Crystal record: Y2ScZn (P4mm)

The starting structure is a calculated one from the Alexandria database (agm003184584).

Method
Structure relaxed by r2SCAN in our DFT code. Relaxed separately: the hybrid HSE06 (our DFT code).

Computing times, on virtual CPUs of a shared Intel Xeon server
Method | k-points | One run
r2SCAN (our DFT code) | 11×11×5 | 90 s on 1 CPU
OFR2 (VASP) | 11×11×5 | not given
r2SCAN+SOC (our DFT code) | 11×11×5 | 3.3 min on 1 CPU
HSEsol (our DFT code) | 9×9×4 | 3.4 min on 2 CPUs
HSE06 (our DFT code) | 9×9×4 | 1.9 min on 4 CPUs
One run is the wall time to compute the 4-atom cell from scratch, at fixed geometry with those k-points, plus any analysis of its bands, orbitals and charges, which differs between methods.

The plasma energy is the unscreened one, from the bands' slopes on the Fermi surface, which was sampled on a fine grid of its own, and not on the k-mesh. It is not the plasmon's energy, which is shifted by transitions between bands. Among metals that have been measured, Drude fits to optical data mostly come within 10% of such values for simple and noble metals. They are up to about 40% lower for transition metals and their compounds, and lower still for strongly correlated ones. The mean over directions is a root mean square. The resistivity is only the part that phonons cause in a perfect, ordered crystal, by the Boltzmann equation with harmonic phonons and no thermal expansion. In tests, half of 74 compounds measured 1.1 to 2 times r2SCAN's value, or 1.2 to 2.1 times PBEsol's, in part from their defects. A quarter measured more, carbides often several times as much, and a few about a third less than was computed. With a mean free path under about 3 nm a real metal's resistivity begins to saturate. That is left out, and may be why PBEsol puts titanium's and vanadium's about 25% high. Vanadium's is 60% high in r2SCAN, which makes its coupling too strong. The mean over directions is the inverse of the mean conductivity, and is near a polycrystal's value. HSE06 tends to make a metal's bands too wide and its moments too large, so a GGA is often nearer to measurement.

Structure
The crystal is tetragonal (P4mm). Its primitive cell in JSON:
{"lattice_angstrom": [[3.4673, 0.0, 0.0], [0.0, 3.4673, 0.0], [0.0, 0.0, 8.6391]], "species": ["Sc", "Zn", "Y", "Y"], "fractional": [[0.0, 0.0, 0.6032], [0.5, 0.5, 0.7719], [0.0, 0.0, 0.9949], [0.5, 0.5, 0.3151]]}

Properties
Property | Method and value
Formation energy (eV/atom) | r2SCAN gives −0.173, HSE06 gives −0.168
Volume per atom (Å³) | r2SCAN gives 25.97, HSE06 gives 26.45
Resistivity from phonons at 300 K (mean over directions), in μΩ cm | r2SCAN gives 97.2
Drude plasma energy (mean over directions), in eV | r2SCAN gives 2.36

It has no band gap in r2SCAN, and the states at the Fermi level are mainly Y d and Sc d. It has none in HSEsol or HSE06 either. LDA in the program VASP disagrees on the volume per atom, giving 23.46 Å³.

Stability
At 0 K, r2SCAN finds no imaginary vibration in a supercell of 128 atoms.